Relaxed structures: MoTeSe

In a sheet of MoTeSe, every Mo atom was replaced by Nb, Ta or W. Each began in the structure of MoTeSe, and the atoms and the in-plane lattice relaxed within its symmetry.

A sheet of MoTeSe, relaxed in rev-vdW-DF2 (CP2K):
6
Lattice="5.9354 0 0 0 3.4476 0 0 0 16.775" pbc="T T F"
Te 2.103 0 6.478
Se 5.074 1.724 6.776
Mo 4.084 0 8.382
Mo 1.116 1.724 8.382
Se 2.107 0 9.988
Te 5.071 1.724 10.286

A sheet of NbTeSe, relaxed in r2SCAN (VASP):
6
Lattice="6.1998 0 0 0 3.5857 0 0 0 16.8203" pbc="T T F"
Te 2.197 0 6.496
Se 5.296 1.793 6.84
Nb 4.269 0 8.406
Nb 1.169 1.793 8.414
Se 2.197 0 9.981
Te 5.297 1.793 10.325

A sheet of TaTeSe, relaxed in r2SCAN (VASP):
6
Lattice="6.1921 0 0 0 3.584 0 0 0 16.8203" pbc="T T F"
Te 2.194 0 6.504
Se 5.29 1.792 6.843
Ta 4.264 0 8.41
Ta 1.168 1.792 8.41
Se 2.194 0 9.977
Te 5.29 1.792 10.316

A sheet of TaTeSe, relaxed in PBEsol (GPAW):
6
Lattice="6.1124 0 0 0 3.4755 0 0 0 16.8203" pbc="T T F"
Te 2.178 0 6.484
Se 5.221 1.738 6.816
Ta 4.198 0 8.401
Ta 1.142 1.738 8.42
Se 2.165 0 10.004
Te 5.235 1.738 10.336

A sheet of WTeSe, relaxed in rev-vdW-DF2 (CP2K):
6
Lattice="5.932 0 0 0 3.4469 0 0 0 16.7916" pbc="T T F"
Te 2.101 0 6.485
Se 5.072 1.723 6.786
W 4.082 0 8.396
W 1.116 1.723 8.395
Se 2.106 0 10.006
Te 5.067 1.723 10.307

A sheet of TaTeSe, held on the lattice of MoTeSe, relaxed in r2SCAN (VASP):
6
Lattice="5.9315 0 0 0 3.4343 0 0 0 16.775" pbc="T T F"
Te 2.113 0 6.411
Se 5.062 1.717 6.761
Ta 4.079 0 8.373
Ta 1.113 1.717 8.391
Se 2.096 0 10.003
Te 5.079 1.717 10.353

A sheet of TaTeSe, held on the lattice of MoTeSe, relaxed in PBEsol (GPAW):
6
Lattice="5.8193 0 0 0 3.3714 0 0 0 16.775" pbc="T T F"
Te 2.076 0 6.392
Se 4.966 1.686 6.712
Ta 3.999 0 8.366
Ta 1.089 1.686 8.398
Se 2.057 0 10.051
Te 4.986 1.686 10.372
